Crystal record: ZnIn2SeS3 (Cm)

ZnIn2SeS3 was derived from ZnIn2Se4 (P-42m) by replacing 75% of the Se by S in an ordered pattern.

Structure relaxed by PBEsol in the program VASP. Relaxed separately: the hybrid HSE06 (VASP) and the machine-learned potential PET-OMat-S.

Computing times, on virtual CPUs of a shared Intel Xeon server
Method | k-points | One run
PBEsol (VASP) | 5×5×5 | 91 s on 1 CPU
HSE06 (VASP) | 3×3×3 | 2.9 min on 16 CPUs
PET-OMat-S | n/a | under 1 s on 1 CPU
One run is the wall time to compute the 7-atom cell from scratch, at fixed geometry with those k-points, plus any analysis of its bands, orbitals and charges, which differs between methods. Semilocal runs correct the energies, forces and stresses of HSE06 (VASP) for a coarse k-mesh, and a single run's time leaves them out.

The formation energy's elemental references include the S8 molecule. The HSE06 k-mesh is coarse, which can put its gap about 0.05 eV off.

Monoclinic, Cm (No. 8), with a = 7.832 Å, b = 7.957 Å, c = 5.433 Å, β = 90.9°
Zn 2a (0.004, 0, 0.998)
S 4b (0.004, 0.255, 0.783), 2a (0.259, 0, 0.227)
Se 2a (0.726, 0, 0.203)
In 4b (0.251, 0.248, 0.503)

Zn has 3 S at 2.34 and 1 Se at 2.46 Å; In has 3 S at 2.48 and 1 Se at 2.59 Å.

Property | PBEsol | HSE06 | PET-OMat-S
Band gap (eV) | 1.20 | 2.26 | n/a
Formation energy (eV/atom) | −0.616 | −0.740 | −0.630
Volume per atom (Å³) | 24.18 | 25.09 | 25.65
Bulk modulus (GPa) | 42 | n/a | 38
Harmonic-mean electron mass (m_e) | 0.158 | 0.193 | n/a
Harmonic-mean hole mass (m_e) | 0.37 | 0.47 | n/a
Shear modulus (GPa) | 22 | n/a | 20
Debye temperature from elasticity (K) | 250 | n/a | 243

In PBEsol the gap is direct; the valence edge is mainly S p and Se p; the conduction edge is mainly In s and S s.

At 0 K, PBEsol finds no imaginary vibration at the zone centre.